Computed properties of Ag2SeI4 (I4/m)

This crystal was modelled from Ag2TeI4 (I4/m) by replacing Te by Se.

Method
We optimised the atoms and lattice with plane-wave r2SCAN in our DFT code, keeping the symmetry. We then ran the hybrid HSE06 (VASP) on the result. For comparison we relaxed it with PBEsol (our DFT code) and the machine-learned potential MACE-MPA-0.

Computing times, on virtual CPUs of a shared AMD EPYC server
Method | k-points | One run
r2SCAN (our DFT code) | 5×5×5 | 61 s on 1 CPU
PBEsol (our DFT code) | 5×5×5 | 41 s on 1 CPU
r2SCAN+D3(BJ)-ATM (our DFT code) | 5×5×5 | 27 s on 1 CPU
r2SCANh (VASP) | 3×3×3 | not given
HSE06 (VASP) | 3×3×3 | not given
MACE-MPA-0 | n/a | under 1 s on 1 CPU
One run is the wall time to compute the 7-atom cell from scratch, at fixed geometry with those k-points, plus any analysis of its bands, orbitals and charges, which differs between methods.

Spin-orbit coupling is left out of the properties listed below, though the crystal holds I. The formation energy's elemental references include the I2 molecule.

Structure
The crystal is tetragonal (I4/m). Its primitive cell in fractional coordinates:
a, b, c = 6.875, 6.875, 6.875 Å; α, β, γ = 109°, 109°, 110.42°
Ag 0.75 0.25 0.5
Ag 0.25 0.75 0.5
Se 0 0 0
I 0.307 0.1779 0.4848
I 0.693 0.8221 0.5152
I 0.1779 0.693 0.8709
I 0.8221 0.307 0.1291

Ag has 4 I at 2.87 Å; Se has 4 I at 2.83 Å.

Properties
Property | Method and value
Band gap (eV) | r2SCAN gives 1.69, HSE06 gives 2.36, PBEsol gives 1.40
Formation energy (eV/atom) | r2SCAN gives −0.275, PBEsol gives −0.267, MACE-MPA-0 gives −0.258
Volume per atom (Å³) | r2SCAN gives 35.72, PBEsol gives 33.28, MACE-MPA-0 gives 39.03
Mean static permittivity | r2SCAN gives 13.2, PBEsol gives 12.8
Bulk modulus (GPa) | PBEsol gives 12, MACE-MPA-0 gives 5
Harmonic-mean electron mass (m_e) | r2SCAN gives 0.670, PBEsol gives 0.480
Long-wavelength refractive index | r2SCAN gives 2.51, PBEsol gives 2.78

In r2SCAN the valence edge is mainly I p and Se p; the conduction edge is mainly Se p and I p.

Stability
At 0 K, r2SCAN finds no imaginary vibration at the zone centre.